Relaxed structures: Ba2ZrTiO6

One point defect at a time was put into Ba2ZrTiO6: O vacancy (next to 2 Zr); Ti vacancy; Ba-on-Zr antisite. The perfect cell has 40 atoms. Its lattice was held, and the atoms relaxed.

A neutral O vacancy (next to 2 Zr) in Ba2ZrTiO6 (P4mm), 40-atom cell, spin-polarized, relaxed in LDA:
{"group": "I4mm", "cell": {"a": 11.366, "c": 8.247}, "sites": [["Ba", "8d", 0, 0.2518, 0.2482], ["Ba", "8d", 0, 0.253, 0.7491], ["O", "2a", 0, 0, 0.2536], ["O", "4b", 0, 0.5, 0.2541], ["O", "8c", 0.1277, 0.1277, 0.5155], ["O", "8c", 0.1278, 0.1278, 0.9961], ["O", "8c", 0.2457, 0.2457, 0.264], ["O", "16e", 0.1291, 0.3708, 0.0064], ["Ti", "8c", 0.2496, 0.2496, 0.4861], ["Zr", "2a", 0, 0, 0.005], ["Zr", "2a", 0, 0, 0.501], ["Zr", "4b", 0, 0.5, 0.0032]]}

A neutral Ti vacancy in Ba2ZrTiO6 (P4mm), 40-atom cell, spin-polarized, relaxed in LDA:
{"group": "I4mm", "cell": {"a": 11.366, "c": 8.247}, "sites": [["Ba", "8d", 0, 0.2418, 0.0106], ["Ba", "8d", 0, 0.242, 0.4901], ["O", "2a", 0, 0, 0.528], ["O", "2a", 0, 0, 0.9797], ["O", "4b", 0, 0.5, 0.0158], ["O", "8c", 0.1208, 0.1208, 0.7555], ["O", "8c", 0.1278, 0.1278, 0.2518], ["O", "8c", 0.2492, 0.2492, 0.5039], ["O", "16e", 0.1201, 0.3792, 0.7583], ["Ti", "2a", 0, 0, 0.7498], ["Ti", "4b", 0, 0.5, 0.2335], ["Zr", "8c", 0.2483, 0.2483, 0.7528]]}

A neutral Ba-on-Zr antisite in Ba2ZrTiO6 (P4mm), 40-atom cell, spin-polarized, relaxed in LDA:
{"group": "I4mm", "cell": {"a": 11.366, "c": 8.247}, "sites": [["Ba", "2a", 0, 0, 0.9906], ["Ba", "8d", 0, 0.253, 0.7385], ["Ba", "8d", 0, 0.2533, 0.2476], ["O", "2a", 0, 0, 0.2597], ["O", "2a", 0, 0, 0.7268], ["O", "4b", 0, 0.5, 0.2498], ["O", "8c", 0.1288, 0.1288, 0.4999], ["O", "8c", 0.1432, 0.1432, 0.046], ["O", "8c", 0.2397, 0.2397, 0.765], ["O", "16e", 0.1256, 0.3692, 0.5039], ["Ti", "8c", 0.2479, 0.2479, 0.4835], ["Zr", "2a", 0, 0, 0.4914], ["Zr", "4b", 0, 0.5, 0.4977]]}
